Crystal record: CsLiS (P-6m2)

The starting structure is a calculated one from the Alexandria database (agm001265952).

We optimised the atoms and lattice with plane-wave r2SCAN in VASP, keeping the symmetry. We then ran the hybrid HSE06 (VASP) and RPA@r2SCAN (VASP) on the result. For comparison we relaxed it with PBEsol (Quantum ESPRESSO).

Computing times, on virtual CPUs of a shared Intel Xeon server
Method | k-points | One run
r2SCAN (VASP) | 9×9×6 | not given
PBEsol (Quantum ESPRESSO) | 9×9×6 | 51 s on 1 CPU
r2SCAN+D3(BJ) (GPAW) | 9×9×6 | not given
TASK (VASP) | 9×9×6 | not given
HSE06 (VASP) | 5×5×3 | not given
DD-PBE0 (VASP) | 5×5×3 | not given
RPA@r2SCAN (VASP) | n/a | not given
HSE06+BSE (VASP) | 10×10×7 | not given
One run is the wall time to compute the 3-atom cell from scratch, at fixed geometry with those k-points, plus any analysis of its bands, orbitals and charges, which differs between methods. One run of DD-PBE0 (VASP) leaves out the run for its permittivity. The time of a method with +BSE in its name includes its semilocal bands and screening, but not the run whose gap it borrows. The RPA's time for a cell covers about twenty starts of its program, on the primitive cell and several k-meshes, which count as one run.

The formation energy's elemental references include the S8 molecule. The RPA's numerical error is about 5 meV per atom in a crystal with a clear gap and 15 in one without, or at times three times that, so it doesn't resolve smaller differences.

{"space_group": "P-6m2 (No. 187)", "abc_angstrom": [4.254, 4.254, 5.291], "angles": [90, 90, 120], "sites": [["Li", "1d", 0.3333, 0.6667, 0.5], ["S", "1f", 0.6667, 0.3333, 0.5], ["Cs", "1a", 0, 0, 0]]}

At 0 K, r2SCAN finds no imaginary vibration at the zone centre.

Property | Method and value
Band gap (eV) | r2SCAN gives 2.78, HSE06 gives 3.27, PBEsol gives 2.39
Formation energy (eV/atom) | r2SCAN gives −1.334, PBEsol gives −1.177, RPA@r2SCAN gives −1.409
Volume per atom (Å³) | r2SCAN gives 27.64, PBEsol gives 26.43
Mean static permittivity | PBEsol gives 9.2
Bulk modulus (GPa) | PBEsol gives 26
Harmonic-mean electron mass (m_e) | r2SCAN gives 0.363, PBEsol gives 0.331

In r2SCAN the gap is nearly direct; the valence edge is mainly S p; the conduction edge is mainly Cs s and Cs d. TASK in the program VASP disagrees on the band gap, giving 4.63 eV. Excitons were added by the Bethe-Salpeter equation (HSE06+BSE, in VASP), on r2SCAN bands moved rigidly to the gap of HSE06. The equation's k-mesh and limited bands can put its refractive index 5% off, or 10% near the absorption edge. HSE06's gap is often 1 to 3 eV too narrow in a wide-gap crystal, and about 1 eV in a thin film, which puts the excitons too low by as much, and an index up to 15% too high. In HSE06+BSE, the mean refractive index at 589 nm is 2.22.